Relaxed structures: MgZn2CdS2Se2

In MgZn2CdS2Se2, a fraction x of the S atoms was replaced by Te. Every composition used one cell of 8 atoms with 2 of these sites, and the atoms and the lattice relaxed.

MgZn2CdS2Se2 (Pm), relaxed in HSE06 (our DFT code):
{"group": "Pm", "cell": {"a": 7.05, "b": 4.045, "c": 7.052, "beta": 110.07}, "sites": [["Cd", "1a", 0.9965, 0, 0.9913], ["Mg", "1a", 0.5055, 0, 0.5116], ["S", "1a", 0.611, 0, 0.8798], ["S", "1b", 0.1368, 0.5, 0.864], ["Se", "1a", 0.1222, 0, 0.3872], ["Se", "1b", 0.6295, 0.5, 0.3674], ["Zn", "1b", 0.0021, 0.5, 0.5086], ["Zn", "1b", 0.4964, 0.5, 0.9901]]}

MgZn2CdS2Se2 (Pm), relaxed in PBEsol (our DFT code):
{"group": "Pm", "cell": {"a": 6.987, "b": 4.001, "c": 6.998, "beta": 110.3}, "sites": [["Cd", "1a", 0.9964, 0, 0.9911], ["Mg", "1a", 0.5066, 0, 0.5123], ["S", "1a", 0.6106, 0, 0.8826], ["S", "1b", 0.137, 0.5, 0.8633], ["Se", "1a", 0.1207, 0, 0.3873], ["Se", "1b", 0.6305, 0.5, 0.3651], ["Zn", "1b", 0.0021, 0.5, 0.5088], ["Zn", "1b", 0.496, 0.5, 0.9895]]}

MgZn2CdS2Se2 (Pm), relaxed in PBEsol+D3(BJ) (GPAW):
{"group": "Pm", "cell": {"a": 6.919, "b": 3.959, "c": 6.934, "beta": 110.4}, "sites": [["Cd", "1a", 0.9962, 0, 0.9909], ["Mg", "1a", 0.5073, 0, 0.513], ["S", "1a", 0.6106, 0, 0.8831], ["S", "1b", 0.1368, 0.5, 0.8634], ["Se", "1a", 0.1213, 0, 0.3871], ["Se", "1b", 0.6299, 0.5, 0.3648], ["Zn", "1b", 0.0019, 0.5, 0.5084], ["Zn", "1b", 0.496, 0.5, 0.9894]]}

MgZn2CdS2Se2 (Pm), relaxed in MS-B86bl (VASP):
{"group": "Pm", "cell": {"a": 7.072, "b": 4.076, "c": 7.075, "beta": 110.09}, "sites": [["Cd", "1a", 0.9968, 0, 0.9932], ["Mg", "1a", 0.5082, 0, 0.5119], ["S", "1a", 0.6098, 0, 0.8808], ["S", "1b", 0.1355, 0.5, 0.8632], ["Se", "1a", 0.123, 0, 0.3891], ["Se", "1b", 0.6305, 0.5, 0.3659], ["Zn", "1b", 0.0024, 0.5, 0.5076], ["Zn", "1b", 0.4937, 0.5, 0.9886]]}

MgZn2CdS2Se2 (Pm), relaxed in r2SCAN50+SOC (our DFT code):
{"group": "Pm", "cell": {"a": 7.005, "b": 4.015, "c": 7.005, "beta": 110.14}, "sites": [["Cd", "1a", 0.9966, 0, 0.9914], ["Mg", "1a", 0.5052, 0, 0.5113], ["S", "1a", 0.6112, 0, 0.8797], ["S", "1b", 0.1366, 0.5, 0.8644], ["Se", "1a", 0.1222, 0, 0.387], ["Se", "1b", 0.6296, 0.5, 0.3676], ["Zn", "1b", 0.0022, 0.5, 0.5084], ["Zn", "1b", 0.4965, 0.5, 0.9903]]}

MgZn2CdTeSSe2 (Pm), relaxed in PBEsol (our DFT code):
{"group": "Pm", "cell": {"a": 7.184, "b": 4.162, "c": 7.199, "beta": 110.47}, "sites": [["Cd", "1a", 0.9994, 0, 0.0179], ["Mg", "1a", 0.4754, 0, 0.4924], ["S", "1b", 0.8668, 0.5, 0.1352], ["Se", "1a", 0.3912, 0, 0.1166], ["Se", "1b", 0.3705, 0.5, 0.636], ["Te", "1a", 0.8778, 0, 0.6115], ["Zn", "1b", 0.0058, 0.5, 0.4825], ["Zn", "1b", 0.513, 0.5, 0.0079]]}

MgZn2CdTeSSe2 (Pm), relaxed in r2SCAN (our DFT code):
{"group": "Pm", "cell": {"a": 7.235, "b": 4.188, "c": 7.236, "beta": 110.35}, "sites": [["Cd", "1a", 0.0189, 0, 0.9995], ["Mg", "1a", 0.493, 0, 0.4776], ["S", "1b", 0.1354, 0.5, 0.8651], ["Se", "1a", 0.1181, 0, 0.3913], ["Se", "1b", 0.6334, 0.5, 0.3709], ["Te", "1a", 0.6119, 0, 0.8782], ["Zn", "1b", 0.0066, 0.5, 0.5115], ["Zn", "1b", 0.4828, 0.5, 0.006]]}

MgZn2CdTeSSe2 (Pm), relaxed in PBEsol+D3(BJ) (GPAW):
{"group": "Pm", "cell": {"a": 7.099, "b": 4.116, "c": 7.122, "beta": 110.53}, "sites": [["Cd", "1a", 0.9994, 0, 0.0176], ["Mg", "1a", 0.4734, 0, 0.4913], ["S", "1b", 0.8677, 0.5, 0.1352], ["Se", "1a", 0.3916, 0, 0.116], ["Se", "1b", 0.3714, 0.5, 0.6371], ["Te", "1a", 0.8766, 0, 0.6113], ["Zn", "1b", 0.006, 0.5, 0.4833], ["Zn", "1b", 0.5138, 0.5, 0.0083]]}

MgZn2CdTeSSe2 (Pm), relaxed in r2SCAN50+SOC (our DFT code):
{"group": "Pm", "cell": {"a": 7.206, "b": 4.169, "c": 7.208, "beta": 110.28}, "sites": [["Cd", "1a", 0.9993, 0, 0.0184], ["Mg", "1a", 0.4785, 0, 0.4935], ["S", "1b", 0.8659, 0.5, 0.134], ["Se", "1a", 0.3898, 0, 0.1191], ["Se", "1b", 0.3715, 0.5, 0.633], ["Te", "1a", 0.8779, 0, 0.6128], ["Zn", "1b", 0.0062, 0.5, 0.4823], ["Zn", "1b", 0.5108, 0.5, 0.0068]]}

MgZn2CdTe2Se2 (Pm), relaxed in PBEsol (our DFT code):
{"group": "Pm", "cell": {"a": 7.426, "b": 4.261, "c": 7.438, "beta": 110.28}, "sites": [["Cd", "1a", 0.0198, 0, 0.0022], ["Mg", "1a", 0.474, 0, 0.4936], ["Se", "1a", 0.3947, 0, 0.1203], ["Se", "1b", 0.3679, 0.5, 0.6355], ["Te", "1a", 0.8735, 0, 0.6101], ["Te", "1b", 0.8669, 0.5, 0.1349], ["Zn", "1b", 0.015, 0.5, 0.5084], ["Zn", "1b", 0.4883, 0.5, 0.9949]]}

MgZn2CdTe2Se2 (Pm), relaxed in r2SCAN (our DFT code):
{"group": "Pm", "cell": {"a": 7.48, "b": 4.287, "c": 7.482, "beta": 110.14}, "sites": [["Cd", "1a", 0.0026, 0, 0.0198], ["Mg", "1a", 0.4945, 0, 0.4759], ["Se", "1a", 0.1219, 0, 0.3942], ["Se", "1b", 0.6338, 0.5, 0.3681], ["Te", "1a", 0.6103, 0, 0.8737], ["Te", "1b", 0.1345, 0.5, 0.8656], ["Zn", "1b", 0.5079, 0.5, 0.0151], ["Zn", "1b", 0.9946, 0.5, 0.4877]]}

MgZn2CdTe2Se2 (Pm), relaxed in PBEsol+D3(BJ) (GPAW):
{"group": "Pm", "cell": {"a": 7.33, "b": 4.206, "c": 7.353, "beta": 110.4}, "sites": [["Cd", "1a", 0.0209, 0, 0.0016], ["Mg", "1a", 0.4709, 0, 0.4925], ["Se", "1a", 0.397, 0, 0.1209], ["Se", "1b", 0.3683, 0.5, 0.6362], ["Te", "1a", 0.8707, 0, 0.6094], ["Te", "1b", 0.8684, 0.5, 0.1351], ["Zn", "1b", 0.0142, 0.5, 0.509], ["Zn", "1b", 0.4896, 0.5, 0.9953]]}
